Relaxed structures: HfTiGeSi3

The outermost plane of Ge on both faces of a (100) film of HfTiGeSi3 was replaced by Pd, Sn or Pt. The film has 24 atoms in its cell. They relaxed, at the in-plane lattice that an earlier step gave it.

A (100) film of HfTiGeSi3, about 9 Å thick (on the ordered crystal's own axes), relaxed in PBEsol:
24
Lattice="5.0293 0 0 0 8.4346 0 0 0 19.449" pbc="T T F"
Si 3.729 0.584 6.544
Ge 1.849 2.539 6.495
Si 4.094 3.774 6.512
Hf 3.692 6.393 6.535
Si 1.182 5.744 6.637
Ti 1.184 8.4 6.682
Hf 4.974 2.131 8.476
Ti 2.415 4.23 8.571
Si 4.935 5 8.635
Si 2.45 1.26 8.709
Ge 2.348 7.067 8.739
Si 4.849 7.702 8.728
Ge 3.698 2.85 10.71
Si 1.197 3.485 10.721
Si 3.596 5.477 10.74
Si 1.11 0.783 10.814
Ti 3.63 0.013 10.878
Hf 1.072 6.348 10.973
Si 4.864 1.526 12.812
Ti 4.861 4.182 12.767
Hf 2.353 2.176 12.914
Si 2.317 4.801 12.905
Si 1.951 7.992 12.937
Ge 4.197 6.757 12.954

A (100) film of HfTiGeSi3, about 9 Å thick (on the ordered crystal's own axes), with Pd for the outermost Ge, relaxed in PBEsol:
24
Lattice="5.0293 0 0 0 8.4346 0 0 0 19.457" pbc="T T F"
Pd 1.964 3.05 6.384
Si 4.415 3.639 6.441
Si 3.58 0.671 6.452
Hf 3.651 6.273 6.526
Si 1.139 5.498 6.581
Ti 1.093 8.42 6.661
Si 2.412 1.323 8.527
Hf 4.935 2.07 8.512
Ti 2.435 4.239 8.675
Si 4.937 4.941 8.667
Ge 2.317 7.042 8.689
Si 4.823 7.658 8.685
Ti 3.611 0.022 10.782
Si 1.108 0.724 10.79
Ge 3.728 2.824 10.768
Si 1.223 3.441 10.772
Si 3.633 5.541 10.93
Hf 1.111 6.287 10.945
Ti 4.953 4.203 12.796
Si 4.906 1.281 12.876
Hf 2.395 2.056 12.931
Si 2.465 4.888 13.005
Si 1.63 7.856 13.016
Pd 4.081 7.268 13.072

A (100) film of HfTiGeSi3, about 9 Å thick (on the ordered crystal's own axes), with Sn for the outermost Ge, relaxed in PBEsol:
24
Lattice="5.0293 0 0 0 8.4346 0 0 0 19.457" pbc="T T F"
Sn 1.56 2.67 5.996
Si 3.711 0.562 6.549
Hf 3.648 6.371 6.548
Si 4.129 3.793 6.567
Si 1.126 5.707 6.706
Ti 1.166 8.334 6.671
Hf 4.961 2.097 8.493
Si 2.438 1.343 8.558
Ti 2.397 4.216 8.563
Si 4.899 4.982 8.724
Si 4.85 7.684 8.739
Ge 2.356 7.064 8.761
Si 1.146 0.765 10.733
Ge 3.689 2.847 10.696
Si 1.196 3.467 10.718
Si 3.608 5.56 10.899
Ti 3.649 8.433 10.894
Hf 1.084 6.314 10.964
Si 4.92 1.49 12.751
Ti 4.88 4.117 12.786
Hf 2.397 2.154 12.909
Si 2.335 4.78 12.908
Si 1.916 8.011 12.89
Sn 4.485 6.887 13.461

A (100) film of HfTiGeSi3, about 9 Å thick (on the ordered crystal's own axes), with Pt for the outermost Ge, relaxed in PBEsol:
24
Lattice="5.0293 0 0 0 8.4346 0 0 0 19.457" pbc="T T F"
Pt 1.845 2.977 6.374
Si 4.315 3.563 6.407
Si 3.54 0.782 6.465
Si 1.129 5.419 6.537
Hf 3.651 6.283 6.504
Ti 1.076 0.086 6.669
Hf 4.952 2.09 8.545
Si 2.428 1.302 8.608
Si 4.925 4.953 8.63
Ge 2.289 7.039 8.643
Ti 2.438 4.216 8.65
Si 4.801 7.68 8.668
Si 1.12 0.736 10.827
Ge 3.757 2.821 10.814
Si 1.244 3.463 10.789
Si 3.617 5.519 10.849
Ti 3.607 8.433 10.807
Hf 1.093 6.307 10.912
Ti 4.97 4.304 12.788
Si 4.916 1.202 12.92
Hf 2.394 2.066 12.953
Si 2.506 4.999 12.992
Si 1.73 7.78 13.05
Pt 4.201 7.195 13.083
